Relaxed structures: Sn2GeSi

One point defect at a time was put into Sn2GeSi: Sn vacancy (next to 1 Ge and 3 Sn); Li interstitial. The perfect cell has 36 atoms. Its lattice was held, and the atoms relaxed.

A neutral Sn vacancy (next to 1 Ge and 3 Sn) in Sn2GeSi (P3m1), 36-atom cell, relaxed in PBE (VASP):
{"group": "R3m", "cell": {"a": 12.872, "c": 21.73}, "sites": [["Ge", "3a", 0, 0, 0.0786], ["Ge", "3a", 0, 0, 0.4301], ["Ge", "3a", 0, 0, 0.7599], ["Ge", "18c", 0.0018, 0.3348, 0.7638], ["Si", "9b", 0.1081, 0.2162, 0.1268], ["Si", "9b", 0.1096, 0.2191, 0.7967], ["Si", "9b", 0.1098, 0.5549, 0.1275], ["Sn", "3a", 0, 0, 0.3057], ["Sn", "3a", 0, 0, 0.6368], ["Sn", "9b", 0.0823, 0.1645, 0.9186], ["Sn", "9b", 0.1057, 0.5528, 0.2491], ["Sn", "9b", 0.1075, 0.5537, 0.9147], ["Sn", "18c", 0.0084, 0.3504, 0.6389]]}

A neutral Li interstitial in Sn2GeSi (P3m1), 36-atom cell, relaxed in PBE (VASP):
{"group": "R3m", "cell": {"a": 12.872, "c": 21.73}, "sites": [["Ge", "9b", 0.1067, 0.5533, 0.9855], ["Ge", "9b", 0.1107, 0.2214, 0.9859], ["Ge", "9b", 0.1108, 0.5554, 0.3193], ["Li", "3a", 0, 0, 0.2577], ["Si", "9b", 0.2193, 0.1097, 0.6829], ["Si", "9b", 0.2218, 0.1109, 0.0172], ["Si", "9b", 0.2222, 0.1111, 0.348], ["Sn", "9b", 0.1025, 0.5513, 0.8597], ["Sn", "9b", 0.1079, 0.554, 0.1953], ["Sn", "9b", 0.111, 0.2221, 0.8621], ["Sn", "9b", 0.2141, 0.1071, 0.4688], ["Sn", "9b", 0.2203, 0.1101, 0.8035], ["Sn", "9b", 0.2217, 0.1109, 0.1383]]}
